Relaxed structures: Mg4CuGa

Hydrostatic pressure was applied to Mg4CuGa. The atoms and the lattice relaxed at each pressure.

Mg4CuGa (I422), relaxed in LDA (VASP):
{"group": "I422", "cell": {"a": 6.507, "c": 5.118}, "sites": [["Cu", "2a", 0, 0, 0], ["Ga", "2b", 0, 0, 0.5], ["Mg", "8j", 0.1632, 0.3368, 0.75]]}

Mg4CuGa (I422), relaxed in mBEEF (VASP):
{"group": "I422", "cell": {"a": 6.575, "c": 5.189}, "sites": [["Cu", "2a", 0, 0, 0], ["Ga", "2b", 0, 0, 0.5], ["Mg", "8j", 0.1628, 0.3372, 0.75]]}

Mg4CuGa (I422), relaxed in WC (SIESTA):
{"group": "I422", "cell": {"a": 6.596, "c": 5.203}, "sites": [["Cu", "2a", 0, 0, 0], ["Ga", "2b", 0, 0, 0.5], ["Mg", "8j", 0.1624, 0.3376, 0.75]]}

Mg4CuGa (I422), at 2 GPa, relaxed in r2SCAN (VASP):
{"group": "I422", "cell": {"a": 6.509, "c": 5.153}, "sites": [["Cu", "2a", 0, 0, 0], ["Ga", "2b", 0, 0, 0.5], ["Mg", "8j", 0.163, 0.337, 0.75]]}

Mg4CuGa (I422), at 2 GPa, relaxed in PBEsol (GPAW):
{"group": "I422", "cell": {"a": 6.533, "c": 5.122}, "sites": [["Cu", "2a", 0, 0, 0], ["Ga", "2b", 0, 0, 0.5], ["Mg", "8j", 0.1616, 0.3384, 0.75]]}

Mg4CuGa (I422), at 2 GPa, relaxed in WC (SIESTA):
{"group": "I422", "cell": {"a": 6.523, "c": 5.144}, "sites": [["Cu", "2a", 0, 0, 0], ["Ga", "2b", 0, 0, 0.5], ["Mg", "8j", 0.1617, 0.3383, 0.75]]}

Mg4CuGa (I422), at 4 GPa, relaxed in r2SCAN (VASP):
{"group": "I422", "cell": {"a": 6.446, "c": 5.104}, "sites": [["Cu", "2a", 0, 0, 0], ["Ga", "2b", 0, 0, 0.5], ["Mg", "8j", 0.1624, 0.3376, 0.75]]}

Mg4CuGa (I422), at 4 GPa, relaxed in PBEsol (GPAW):
{"group": "I422", "cell": {"a": 6.467, "c": 5.072}, "sites": [["Cu", "2a", 0, 0, 0], ["Ga", "2b", 0, 0, 0.5], ["Mg", "8j", 0.161, 0.339, 0.75]]}

Mg4CuGa (I422), at 4 GPa, relaxed in WC (SIESTA):
{"group": "I422", "cell": {"a": 6.461, "c": 5.096}, "sites": [["Cu", "2a", 0, 0, 0], ["Ga", "2b", 0, 0, 0.5], ["Mg", "8j", 0.1613, 0.3387, 0.75]]}

Mg4CuGa (I422), at 6 GPa, relaxed in r2SCAN (VASP):
{"group": "I422", "cell": {"a": 6.39, "c": 5.061}, "sites": [["Cu", "2a", 0, 0, 0], ["Ga", "2b", 0, 0, 0.5], ["Mg", "8j", 0.1619, 0.3381, 0.75]]}

Mg4CuGa (I422), at 6 GPa, relaxed in PBEsol (GPAW):
{"group": "I422", "cell": {"a": 6.409, "c": 5.029}, "sites": [["Cu", "2a", 0, 0, 0], ["Ga", "2b", 0, 0, 0.5], ["Mg", "8j", 0.1606, 0.3394, 0.75]]}

Mg4CuGa (I422), at 6 GPa, relaxed in WC (SIESTA):
{"group": "I422", "cell": {"a": 6.404, "c": 5.055}, "sites": [["Cu", "2a", 0, 0, 0], ["Ga", "2b", 0, 0, 0.5], ["Mg", "8j", 0.1609, 0.3391, 0.75]]}

Mg4CuGa (I422), at 8 GPa, relaxed in r2SCAN (VASP):
{"group": "I422", "cell": {"a": 6.339, "c": 5.022}, "sites": [["Cu", "2a", 0, 0, 0], ["Ga", "2b", 0, 0, 0.5], ["Mg", "8j", 0.1615, 0.3385, 0.75]]}

Mg4CuGa (I422), at 8 GPa, relaxed in PBEsol (GPAW):
{"group": "I422", "cell": {"a": 6.356, "c": 4.992}, "sites": [["Cu", "2a", 0, 0, 0], ["Ga", "2b", 0, 0, 0.5], ["Mg", "8j", 0.1601, 0.3399, 0.75]]}

Mg4CuGa (I422), at 8 GPa, relaxed in LDA (VASP):
{"group": "I422", "cell": {"a": 6.275, "c": 4.945}, "sites": [["Cu", "2a", 0, 0, 0], ["Ga", "2b", 0, 0, 0.5], ["Mg", "8j", 0.161, 0.339, 0.75]]}

Mg4CuGa (I422), at 8 GPa, relaxed in mBEEF (VASP):
{"group": "I422", "cell": {"a": 6.448, "c": 4.837}, "sites": [["Cu", "2a", 0, 0, 0], ["Ga", "2b", 0, 0, 0.5], ["Mg", "8j", 0.1558, 0.3442, 0.75]]}

Mg4CuGa (I422), at 8 GPa, relaxed in WC (SIESTA):
{"group": "I422", "cell": {"a": 6.356, "c": 5.013}, "sites": [["Cu", "2a", 0, 0, 0], ["Ga", "2b", 0, 0, 0.5], ["Mg", "8j", 0.1604, 0.3396, 0.75]]}
